Relaxed structures: MgZn5O6

In MgZn5O6, one Zn atom in 15 (site 5 of 5) was replaced by Cu or Ag. All runs used one cell of 36 atoms, in which the atoms and the lattice relaxed.

Cu substituting for Zn (site 5 of 5) in MgZn5O6 (Cm), 1 in 15, spin-polarized, relaxed in r2SCAN:
36
Lattice="1.9399 0 -7.4007 -5.8887 -4.8745 0.0032 -5.8887 4.8745 0.0032" pbc="T T T"
Zn -0.773 -1.621 -6.97
Zn -6.662 -0.004 -6.967
Zn -0.774 1.625 -6.981
Mg -3.481 -3.25 -6.569
Mg -3.482 -0.003 -6.573
Mg -3.482 3.253 -6.573
O -2.524 1.625 -6.063
O -2.52 -1.625 -6.048
O -8.409 0.001 -6.045
O -5.224 -3.25 -5.642
O -5.213 -0.027 -5.647
O -5.213 3.276 -5.647
Zn -5.368 -1.627 -4.528
Zn 0.521 0.002 -4.531
Cu -5.332 1.625 -4.512
Zn -2.183 -1.632 -4.109
Zn -8.071 0.007 -4.106
Zn -2.198 1.625 -4.131
O -7.11 -1.634 -3.582
O -1.221 0.009 -3.585
O -7.103 1.625 -3.56
O -3.934 -1.628 -3.17
O -9.823 0.003 -3.166
O -3.968 1.625 -3.194
Zn -4.052 -3.25 -2.056
Zn -4.068 -0.01 -2.067
Zn -4.068 3.26 -2.067
Zn -6.774 -1.627 -1.643
Zn -0.885 0.002 -1.646
Zn -6.778 1.625 -1.633
O -5.79 -3.25 -1.101
O -5.791 -0.002 -1.105
O -5.791 3.252 -1.105
O -8.526 -1.627 -0.706
O -2.637 0.002 -0.709
O -8.52 1.625 -0.68

Cu substituting for Zn (site 5 of 5) in MgZn5O6 (Cm), 1 in 15, spin-polarized, relaxed in PBE:
36
Lattice="1.9779 0 -7.4984 -5.9928 -4.9239 0.0062 -5.9928 4.9239 0.0062" pbc="T T T"
Zn -0.795 -1.643 -7.056
Zn -0.785 1.641 -7.068
Zn -6.788 0.001 -7.049
Mg -3.543 -3.283 -6.653
Mg -3.539 0.004 -6.654
Mg -3.539 3.278 -6.654
O -2.57 -1.64 -6.129
O -8.563 -0.001 -6.123
O -2.557 1.641 -6.14
O -5.308 -3.283 -5.714
O -5.302 -0.008 -5.724
O -5.302 3.29 -5.724
Zn -5.459 -1.636 -4.583
Zn 0.534 -0.005 -4.589
Cu -5.453 1.641 -4.592
Zn -2.23 -1.647 -4.163
Zn -8.223 0.006 -4.157
Zn -2.233 1.641 -4.178
O -7.222 -1.643 -3.629
O -1.229 0.001 -3.635
O -7.245 1.641 -3.603
O -4.006 -1.639 -3.211
O -9.999 -0.002 -3.205
O -4.004 1.641 -3.227
Zn -4.126 -3.283 -2.081
Zn -4.135 0.002 -2.088
Zn -4.135 3.28 -2.088
Zn -6.889 -1.64 -1.661
Zn -0.897 -0.002 -1.667
Zn -6.898 1.641 -1.655
O -5.887 -3.283 -1.111
O -5.885 0.002 -1.111
O -5.885 3.281 -1.111
O -8.667 -1.639 -0.706
O -2.674 -0.002 -0.713
O -8.67 1.641 -0.69

Ag substituting for Zn (site 5 of 5) in MgZn5O6 (Cm), 1 in 15, spin-polarized, relaxed in r2SCAN:
36
Lattice="1.9593 0 -7.4395 -5.9408 -4.8876 0.005 -5.9408 4.8876 0.005" pbc="T T T"
Zn -0.788 -1.616 -7.014
Zn -6.728 -0.013 -7.009
Zn -0.754 1.629 -7.026
Mg -3.501 -3.258 -6.605
Mg -3.471 -0.01 -6.633
Mg -3.471 3.268 -6.633
O -2.525 -1.633 -6.075
O -8.465 0.004 -6.07
O -2.52 1.629 -6.096
O -5.227 -0.174 -5.796
O -5.227 3.432 -5.796
O -5.26 -3.258 -5.672
Zn 0.521 0.016 -4.552
Zn -5.419 -1.645 -4.547
Ag -5.471 1.629 -4.542
Zn -2.172 1.629 -4.157
Zn -2.257 -1.607 -4.122
Zn -8.198 -0.022 -4.117
O -7.156 -1.62 -3.603
O -1.215 -0.009 -3.608
O -7.423 1.629 -3.45
O -4.012 -1.614 -3.173
O -9.953 -0.015 -3.168
O -3.817 1.629 -3.087
Zn -4.07 -3.258 -2.073
Zn -4.089 -0.003 -2.059
Zn -4.089 3.261 -2.059
Zn -6.821 -1.628 -1.654
Zn -0.88 -0.001 -1.659
Zn -6.859 1.629 -1.597
O -5.833 -3.258 -1.109
O -5.83 0.007 -1.124
O -5.83 3.251 -1.124
O -8.585 -1.632 -0.707
O -2.644 0.002 -0.712
O -8.62 1.629 -0.653

Ag substituting for Zn (site 5 of 5) in MgZn5O6 (Cm), 1 in 15, spin-polarized, relaxed in PBE:
36
Lattice="1.9938 0 -7.5429 -6.0259 -4.9514 0.0102 -6.0259 4.9514 0.0102" pbc="T T T"
Zn -0.8 -1.639 -7.106
Zn -6.826 -0.011 -7.096
Zn -0.768 1.65 -7.116
Mg -3.552 -3.301 -6.689
Mg -3.52 -0.011 -6.718
Mg -3.52 3.312 -6.718
O -2.562 -1.655 -6.159
O -2.56 1.65 -6.176
O -8.588 0.005 -6.149
O -5.299 -0.181 -5.876
O -5.299 3.482 -5.876
O -5.331 -3.301 -5.746
Zn -5.493 -1.666 -4.604
Zn 0.533 0.016 -4.614
Ag -5.522 1.65 -4.62
Zn -2.279 -1.634 -4.179
Zn -8.305 -0.016 -4.169
Zn -2.205 1.65 -4.208
O -1.227 -0.009 -3.655
O -7.253 -1.641 -3.645
O -7.495 1.65 -3.504
O -4.059 -1.638 -3.216
O -10.085 -0.012 -3.205
O -3.871 1.65 -3.121
Zn -4.135 -3.301 -2.093
Zn -4.15 -0.004 -2.083
Zn -4.15 3.305 -2.083
Zn -6.921 -1.65 -1.667
Zn -0.895 -0.001 -1.677
Zn -6.953 1.65 -1.618
O -5.916 -3.301 -1.114
O -5.911 0.005 -1.13
O -5.911 3.296 -1.13
O -8.709 -1.653 -0.707
O -2.683 0.003 -0.717
O -8.738 1.65 -0.659
